Relaxed structures: Mn3ZnC

In Mn3ZnC, the spins of the Mn atoms were started parallel, alternating in sign from one plane of Mn to the next, or absent. Indices refer to the conventional cell of the ordered crystal (Pm-3m). The atoms, the lattice and the sizes of the moments relaxed in each state.

Mn3ZnC (Pm-3m), spins ferromagnetic, relaxed in PBE (GPAW):
{"group": "Pm-3m", "cell": {"a": 3.873}, "sites": [["C", "1b", 0.5, 0.5, 0.5], ["Mn", "3c", 0, 0.5, 0.5], ["Zn", "1a", 0, 0, 0]]}

Mn3ZnC (Pm-3m), spins ferromagnetic, relaxed in AM05 (VASP):
{"group": "Pm-3m", "cell": {"a": 3.812}, "sites": [["C", "1b", 0.5, 0.5, 0.5], ["Mn", "3c", 0, 0.5, 0.5], ["Zn", "1a", 0, 0, 0]]}

Mn3ZnC (started in Pm-3m), spins alternating (111) planes, relaxed in PBE (GPAW):
{"group": "R-3m", "cell": {"a": 5.367, "c": 6.818}, "sites": [["C", "3b", 0, 0, 0.5], ["Mn", "9e", 0, 0.5, 0], ["Zn", "3a", 0, 0, 0]]}

Mn3ZnC (started in Pm-3m), spins alternating (111) planes, relaxed in AM05 (VASP):
{"group": "R-3m", "cell": {"a": 5.298, "c": 6.653}, "sites": [["C", "3b", 0, 0, 0.5], ["Mn", "9e", 0, 0.5, 0], ["Zn", "3a", 0, 0, 0]]}

Mn3ZnC (Pm-3m), no spin, relaxed in PBE (GPAW):
{"group": "Pm-3m", "cell": {"a": 3.782}, "sites": [["C", "1b", 0.5, 0.5, 0.5], ["Mn", "3c", 0, 0.5, 0.5], ["Zn", "1a", 0, 0, 0]]}

Mn3ZnC (Pm-3m), no spin, relaxed in AM05 (VASP):
{"group": "Pm-3m", "cell": {"a": 3.732}, "sites": [["C", "1b", 0.5, 0.5, 0.5], ["Mn", "3c", 0, 0.5, 0.5], ["Zn", "1a", 0, 0, 0]]}
